NiAgCu3 (R3m)

The starting structure is that of Cu (Fm-3m), with 1/5 of the Cu replaced by Ni and 1/5 of the Cu replaced by Ag in one ordered arrangement.

How was it computed?
r2SCAN: meta-GGA DFT (our DFT code), gave the structure
HSE06: hybrid DFT (our DFT code), relaxed for itself
PBEsol: plane-wave DFT (our DFT code), relaxed for itself
MACE-MPA-0: machine-learned potential, relaxed for itself

Computing times, on virtual CPUs of a shared AMD EPYC server
Method | k-points | One run
r2SCAN (our DFT code) | 15×15×15 | 6.4 min on 2 CPUs
PBEsol (our DFT code) | 15×15×15 | 1.7 min on 2 CPUs
TASK (VASP) | 15×15×15 | not given
r2SCAN (our DFT code, second run) | 15×15×15 | 2.2 min on 2 CPUs
HSE06 (our DFT code) | 12×12×12 | 1.8 min on 16 CPUs
HSE03 (our DFT code) | 12×12×12 | 1.8 min on 16 CPUs
MACE-MPA-0 | n/a | under 1 s on 1 CPU
PBEsol+DMFT (w2dynamics) | 14×14×14 | not given
One run is the wall time to compute the 5-atom cell from scratch, at fixed geometry with those k-points, plus any analysis of its bands, orbitals and charges, which differs between methods. DMFT's k-points and times are for primitive cells, which can have fewer atoms, and one run covers its bands and all the iterations of its loop.

r2SCAN tends to overstate a metal's moments. HSE06 tends to make a metal's bands too wide and its moments too large, so a GGA is often nearer to measurement. The density of states is a broadened average over interpolated bands, and can be 20% or more from the value at the Fermi level itself. Bulk NiAgCu3 was computed with parallel spins. At its relaxed geometry under PBEsol, one antiparallel start ends within 15 meV per magnetic atom, so the true order is left open. That test may not hold for r2SCAN, which finds much larger moments.

Where are the atoms?
The crystal is trigonal, R3m (No. 160, hexagonal axes), with a = 2.620 Å, c = 31.558 Å. Its sites are Ni 3a (0, 0, 0.0055); Cu 3a (0, 0, 0.4007), 3a (0, 0, 0.7979), 3a (0, 0, 0.1949); Ag 3a (0, 0, 0.6009).

What is known of its stability?
At 0 K, r2SCAN finds no imaginary vibration at the zone centre. In r2SCAN it is unstable against its elements.

What does the calculation predict?
Property | r2SCAN | HSE06 | PBEsol | MACE-MPA-0
Formation energy (eV/atom) | 0.143 | n/a | 0.119 | 0.124
Spin moment per atom (μB) | 0.08 | 0.21 | 0.04 | n/a
Volume per atom (Å³) | 12.50 | n/a | 12.30 | 13.13
Bulk modulus (GPa) | n/a | n/a | 164 | 127
Density of states at E_F (states/eV per atom) | 0.45 | 0.25 | 0.50 | n/a
Shear modulus (GPa) | n/a | n/a | 58 | 46

It has no band gap in r2SCAN. It has none in HSE06 or HSE03 either. The force field EAM disagrees on the shear modulus, giving 28 GPa. Dynamical mean-field theory (PBEsol+DMFT in w2dynamics; U = 8.5 eV and J = 0.93 eV on Ni d) describes the paramagnet at 600 K. Such results depend on U and J. The paramagnet is a Fermi liquid. It has a mass enhancement of 1.8 and no large unscreened d moment.